Relaxed structures: FeCo2Ge

In FeCo2Ge, one Fe atom in 8 was replaced by Mg, Ti or Pd. All runs used one cell of 32 atoms, in which the atoms and the lattice relaxed.

Mg substituting for Fe in FeCo2Ge (Fm-3m), 1 in 8, spin-polarized, relaxed in r2SCAN:
{"group": "Fm-3m", "cell": {"a": 11.412}, "sites": [["Co", "32f", 0.1245, 0.1245, 0.3755], ["Co", "32f", 0.1285, 0.1285, 0.1285], ["Fe", "4b", 0, 0, 0.5], ["Fe", "24d", 0, 0.25, 0.25], ["Ge", "8c", 0.25, 0.25, 0.25], ["Ge", "24e", 0, 0, 0.2477], ["Mg", "4a", 0, 0, 0]]}

Mg substituting for Fe in FeCo2Ge (Fm-3m), 1 in 8, spin-polarized, relaxed in PBEsol:
{"group": "Fm-3m", "cell": {"a": 11.336}, "sites": [["Co", "32f", 0.1244, 0.1244, 0.3756], ["Co", "32f", 0.1285, 0.1285, 0.1285], ["Fe", "4b", 0, 0, 0.5], ["Fe", "24d", 0, 0.25, 0.25], ["Ge", "8c", 0.25, 0.25, 0.25], ["Ge", "24e", 0, 0, 0.2485], ["Mg", "4a", 0, 0, 0]]}

Mg substituting for Fe in FeCo2Ge (Fm-3m), 1 in 8, spin-polarized, relaxed in r2SCAN+rVV10:
{"group": "Fm-3m", "cell": {"a": 11.377}, "sites": [["Co", "32f", 0.1244, 0.1244, 0.3756], ["Co", "32f", 0.1284, 0.1284, 0.1284], ["Fe", "4b", 0, 0, 0.5], ["Fe", "24d", 0, 0.25, 0.25], ["Ge", "8c", 0.25, 0.25, 0.25], ["Ge", "24e", 0, 0, 0.2477], ["Mg", "4a", 0, 0, 0]]}

Ti substituting for Fe in FeCo2Ge (Fm-3m), 1 in 8, spin-polarized, relaxed in r2SCAN:
{"group": "Fm-3m", "cell": {"a": 11.436}, "sites": [["Co", "32f", 0.1247, 0.1247, 0.3753], ["Co", "32f", 0.1267, 0.1267, 0.1267], ["Fe", "4b", 0, 0, 0.5], ["Fe", "24d", 0, 0.25, 0.25], ["Ge", "8c", 0.25, 0.25, 0.25], ["Ge", "24e", 0, 0, 0.249], ["Ti", "4a", 0, 0, 0]]}

Ti substituting for Fe in FeCo2Ge (Fm-3m), 1 in 8, spin-polarized, relaxed in PBEsol:
{"group": "Fm-3m", "cell": {"a": 11.334}, "sites": [["Co", "32f", 0.1246, 0.1246, 0.3754], ["Co", "32f", 0.1265, 0.1265, 0.1265], ["Fe", "4b", 0, 0, 0.5], ["Fe", "24d", 0, 0.25, 0.25], ["Ge", "8c", 0.25, 0.25, 0.25], ["Ge", "24e", 0, 0, 0.2496], ["Ti", "4a", 0, 0, 0]]}

Ti substituting for Fe in FeCo2Ge (Fm-3m), 1 in 8, spin-polarized, relaxed in r2SCAN+rVV10:
{"group": "Fm-3m", "cell": {"a": 11.401}, "sites": [["Co", "32f", 0.1246, 0.1246, 0.3754], ["Co", "32f", 0.1268, 0.1268, 0.1268], ["Fe", "4b", 0, 0, 0.5], ["Fe", "24d", 0, 0.25, 0.25], ["Ge", "8c", 0.25, 0.25, 0.25], ["Ge", "24e", 0, 0, 0.249], ["Ti", "4a", 0, 0, 0]]}

Pd substituting for Fe in FeCo2Ge (Fm-3m), 1 in 8, spin-polarized, relaxed in r2SCAN:
{"group": "Fm-3m", "cell": {"a": 11.439}, "sites": [["Co", "32f", 0.1248, 0.1248, 0.3752], ["Co", "32f", 0.1278, 0.1278, 0.1278], ["Fe", "4b", 0, 0, 0.5], ["Fe", "24d", 0, 0.25, 0.25], ["Ge", "8c", 0.25, 0.25, 0.25], ["Ge", "24e", 0, 0, 0.2505], ["Pd", "4a", 0, 0, 0]]}

Pd substituting for Fe in FeCo2Ge (Fm-3m), 1 in 8, spin-polarized, relaxed in PBEsol:
{"group": "Fm-3m", "cell": {"a": 11.335}, "sites": [["Co", "32f", 0.1238, 0.1238, 0.3762], ["Co", "32f", 0.1306, 0.1306, 0.1306], ["Fe", "4b", 0, 0, 0.5], ["Fe", "24d", 0, 0.25, 0.25], ["Ge", "8c", 0.25, 0.25, 0.25], ["Ge", "24e", 0, 0, 0.2461], ["Pd", "4a", 0, 0, 0]]}

Pd substituting for Fe in FeCo2Ge (Fm-3m), 1 in 8, spin-polarized, relaxed in r2SCAN+rVV10:
{"group": "Fm-3m", "cell": {"a": 11.402}, "sites": [["Co", "32f", 0.1248, 0.1248, 0.3752], ["Co", "32f", 0.1279, 0.1279, 0.1279], ["Fe", "4b", 0, 0, 0.5], ["Fe", "24d", 0, 0.25, 0.25], ["Ge", "8c", 0.25, 0.25, 0.25], ["Ge", "24e", 0, 0, 0.2503], ["Pd", "4a", 0, 0, 0]]}
